Relaxed structures: TiSnAs2Te2

In TiSnAs2Te2, every Te atom was replaced by S or Se. Each began in the structure of TiSnAs2Te2, and the atoms and the lattice relaxed within its symmetry.

TiSnAs2Se2 (Imm2), held on the lattice of TiSnAs2Te2, relaxed in PBE (GPAW) (doubtful):
{"group": "Imm2", "cell": {"a": 3.661, "b": 5.656, "c": 13.91}, "sites": [["As", "4d", 0, 0.2885, 0.5233], ["Se", "2b", 0, 0.5, 0.1883], ["Se", "2b", 0, 0.5, 0.7786], ["Sn", "2a", 0, 0, 0.8396], ["Ti", "2a", 0, 0, 0.1469]]}
